Relaxed structures: Ta

Hydrostatic pressure was applied to Ta. The atoms and the lattice relaxed at each pressure.

Ta (Im-3m), at 1.5 GPa, relaxed in optB88-vdW (VASP):
{"group": "Im-3m", "cell": {"a": 3.305}, "sites": [["Ta", "2a", 0, 0, 0]]}

Ta (Im-3m), at 1.5 GPa, relaxed in r2SCAN (our DFT code):
{"group": "Im-3m", "cell": {"a": 3.296}, "sites": [["Ta", "2a", 0, 0, 0]]}

Ta (Im-3m), at 3 GPa, relaxed in optB88-vdW (VASP):
{"group": "Im-3m", "cell": {"a": 3.297}, "sites": [["Ta", "2a", 0, 0, 0]]}

Ta (Im-3m), at 3 GPa, relaxed in r2SCAN (our DFT code):
{"group": "Im-3m", "cell": {"a": 3.289}, "sites": [["Ta", "2a", 0, 0, 0]]}

Ta (Im-3m), at 4.5 GPa, relaxed in optB88-vdW (VASP):
{"group": "Im-3m", "cell": {"a": 3.289}, "sites": [["Ta", "2a", 0, 0, 0]]}

Ta (Im-3m), at 4.5 GPa, relaxed in r2SCAN (our DFT code):
{"group": "Im-3m", "cell": {"a": 3.281}, "sites": [["Ta", "2a", 0, 0, 0]]}

Ta (Im-3m), at 4.5 GPa, relaxed in PBE (SIESTA):
{"group": "Im-3m", "cell": {"a": 3.297}, "sites": [["Ta", "2a", 0, 0, 0]]}
